Relaxed structures: GaSe

One point defect at a time was put into a sheet of GaSe: Ga vacancy; Se vacancy. The perfect cell has 36 atoms. Its lattice was held, and the atoms relaxed.

A neutral Ga vacancy in a sheet of GaSe, 36-atom cell, spin-polarized, relaxed in PBEsol (GPAW):
35
Lattice="11.2573 0 0 -5.6287 9.7491 0 0 0 17.7998" pbc="T T F"
Se 3.755 2.168 6.529
Se 7.503 2.168 6.529
Se -1.862 5.424 6.502
Se 1.862 5.424 6.502
Se 5.629 5.414 6.529
Se 0 8.65 6.502
Se 0 1.917 6.993
Se -3.969 8.791 6.993
Se 3.969 8.791 6.993
Ga 3.783 0.004 7.713
Ga 7.474 0.004 7.713
Ga 5.629 3.25 7.708
Ga 1.895 3.274 7.713
Ga 9.362 3.274 7.713
Ga 0 6.499 7.706
Ga 3.741 6.471 7.713
Ga 7.517 6.471 7.713
Ga 0 0 8.934
Ga 3.783 0.004 10.155
Ga 7.474 0.004 10.155
Ga 5.629 3.25 10.16
Ga 1.895 3.274 10.155
Ga 9.362 3.274 10.155
Ga 0 6.499 10.163
Ga 3.741 6.471 10.155
Ga 7.517 6.471 10.155
Se 0 1.917 10.876
Se -3.969 8.791 10.876
Se 3.969 8.791 10.876
Se 3.755 2.168 11.339
Se 7.503 2.168 11.339
Se 5.629 5.413 11.339
Se -1.862 5.424 11.366
Se 1.862 5.424 11.366
Se 0 8.65 11.366
